Relaxed structures: Na2Se

Biaxial strain was applied to Na2Se in the (110) plane. Positive strain is tensile. The atoms and the rest of the lattice relaxed, so that the only stress is the imposed one.

Na2Se (Fm-3m), -2% biaxial strain in the (110) plane, relaxed in PBEsol (Quantum ESPRESSO):
{"group": "Immm", "cell": {"a": 4.699, "b": 4.86, "c": 6.645}, "sites": [["Na", "4j", 0, 0.5, 0.247], ["Se", "2a", 0, 0, 0]]}

Na2Se (Fm-3m), -2% biaxial strain in the (110) plane, relaxed in LDA (SIESTA):
{"group": "Immm", "cell": {"a": 4.621, "b": 4.782, "c": 6.536}, "sites": [["Na", "4j", 0, 0.5, 0.2467], ["Se", "2a", 0, 0, 0]]}

Na2Se (Fm-3m), -1% biaxial strain in the (110) plane, relaxed in PBEsol (Quantum ESPRESSO):
{"group": "Immm", "cell": {"a": 4.747, "b": 4.827, "c": 6.713}, "sites": [["Na", "4j", 0, 0.5, 0.2486], ["Se", "2a", 0, 0, 0]]}

Na2Se (Fm-3m), +1% biaxial strain in the (110) plane, relaxed in PBEsol (Quantum ESPRESSO):
{"group": "Immm", "cell": {"a": 4.763, "b": 4.843, "c": 6.849}, "sites": [["Na", "4j", 0, 0.5, 0.2487], ["Se", "2a", 0, 0, 0]]}

Na2Se (Fm-3m), +1% biaxial strain in the (110) plane, relaxed in LDA (SIESTA):
{"group": "Immm", "cell": {"a": 4.682, "b": 4.763, "c": 6.736}, "sites": [["Na", "4j", 0, 0.5, 0.2484], ["Se", "2a", 0, 0, 0]]}

Na2Se (Fm-3m), +2% biaxial strain in the (110) plane, relaxed in PBEsol (Quantum ESPRESSO):
{"group": "Immm", "cell": {"a": 4.732, "b": 4.891, "c": 6.916}, "sites": [["Na", "4j", 0, 0.5, 0.2476], ["Se", "2a", 0, 0, 0]]}

Na2Se (Fm-3m), +2% biaxial strain in the (110) plane, other dimensions held, relaxed in PBEsol (Quantum ESPRESSO):
{"group": "Immm", "cell": {"a": 4.795, "b": 4.891, "c": 6.916}, "sites": [["Na", "4j", 0, 0.5, 0.2487], ["Se", "2a", 0, 0, 0]]}
